Crystal record: ScLaSi2O7 (C2)

This crystal was modelled from ScInSi2O7 (C2; itself made from Sc2Si2O7 by substitution) by replacing In by La.

Structure relaxed by PBEsol in the program Quantum ESPRESSO. Also run on that structure: the hybrid PBE0 (VASP). Relaxed separately: the machine-learned potential MACE-MPA-0.

Computing times, on virtual CPUs of a shared server
Method | k-points | One run
PBEsol (Quantum ESPRESSO) | 5×5×6 | 3.3 min on 4 CPUs
PBE0 (VASP) | 3×3×3 | not given
MACE-MPA-0 | n/a | under 1 s on 1 CPU
One run is the wall time to compute the 11-atom cell from scratch, at fixed geometry with those k-points, plus any analysis of its bands, orbitals and charges, which differs between methods.

{"space_group": "C2 (No. 5)", "abc_angstrom": [6.916, 8.767, 4.668], "angles": [90, 100.19, 90], "sites": [["O", "4c", 0.196, 0.8429, 0.2373], ["O", "4c", 0.2712, 0.1423, 0.2175], ["O", "2b", 0, 0.0597, 0.5], ["O", "4c", 0.1271, 0.4975, 0.276], ["Si", "4c", 0.2163, 0.0025, 0.4213], ["Sc", "2a", 0, 0.685, 0], ["La", "2a", 0, 0.285, 0]]}

La has 6 O at 2.33 to 2.59 Å; Sc has 6 O at 2.06 to 2.18 Å; Si has 4 O at 1.62 to 1.68 Å.

Property | Method and value
Band gap (eV) | PBEsol gives 4.72, PBE0 gives 7.43
Formation energy (eV/atom) | PBEsol gives −3.261, MACE-MPA-0 gives −3.348
Volume per atom (Å³) | PBEsol gives 12.66, MACE-MPA-0 gives 13.06
Bulk modulus (GPa) | MACE-MPA-0 gives 133
Harmonic-mean electron mass (m_e) | PBEsol gives 2.004

In PBEsol the gap is indirect; the valence edge is mainly O p; the conduction edge is mainly Sc d.

At 0 K, MACE-MPA-0 finds no imaginary vibration in a supercell of 22 atoms.